Crystal record: SnBrI3 (P21)

The starting structure is a calculated one from the Alexandria database (agm005844933).

Method
rVV10: plane-wave DFT (our DFT code), gave the structure
HSE06+D3(BJ): hybrid DFT (our DFT code), relaxed for itself
PET-OMAD-S+D3(BJ): machine-learned potential, relaxed for itself

Computing times, on virtual CPUs of a shared AMD EPYC server
Method | k-points | One run
rVV10 (our DFT code) | 4×4×3 | 79 s on 1 CPU
r2SCAN+D3(BJ) (VASP) | 4×4×3 | not given
CAM-B3LYP (VASP) | 2×2×2 | not given
HSE06+D3(BJ) (our DFT code) | 3×3×2 | 75 s on 2 CPUs
PET-OMAD-S+D3(BJ) | n/a | under 1 s on 1 CPU
One run is the wall time to compute the 10-atom cell from scratch, at fixed geometry with those k-points, plus any analysis of its bands, orbitals and charges, which differs between methods. Semilocal runs correct the energies, forces and stresses of HSE06+D3(BJ) (our DFT code) for a coarse k-mesh, and a single run's time leaves them out.

Spin-orbit coupling is left out of the properties listed below, though the crystal holds I. The formation energy's elemental references include the Br2 molecule and the I2 molecule. HSE06+D3(BJ) (our DFT code): In tests on layered crystals, this functional made a layer's own lattice about 1% too small, and put the layers about 3% too close. The HSE06+D3(BJ) k-mesh is coarse, which can put its gap about 0.05 eV off.

Structure
The crystal is monoclinic (P21). Its primitive cell in fractional coordinates:
a, b, c = 7.105, 7.111, 8.469 Å; α, β, γ = 90°, 91.5°, 90°
Br 0.1792 0.6139 0.7278
Br 0.8208 0.1139 0.2722
Sn 0.157 0.9976 0.2754
Sn 0.843 0.4976 0.7246
I 0.1845 0.6197 0.2165
I 0.8155 0.1197 0.7835
I 0.3418 0.1011 0.5477
I 0.6582 0.6011 0.4523
I 0.3424 0.1715 0.0336
I 0.6576 0.6715 0.9664

Properties
Method | Band gap (eV) | Formation energy (eV/atom) | Volume per atom (Å³) | Bulk modulus (GPa)
rVV10 | 1.35 | −0.757 | 42.78 | 9
HSE06+D3(BJ) | 2.77 | −0.815 | 41.56 | n/a
PET-OMAD-S+D3(BJ) | n/a | −0.750 | 38.08 | 10

In rVV10 the gap is indirect; the valence edge is mainly I p; the conduction edge is mainly I p and Sn s. CAM-B3LYP typically makes a semiconductor's gap 2.5 eV too wide. The hybrid CAM-B3LYP in the program VASP disagrees on the band gap, giving 5.02 eV.

Stability
At 0 K, rVV10 finds no imaginary vibration at the zone centre, though HSE06+D3(BJ) finds a vibration that is very soft or unstable.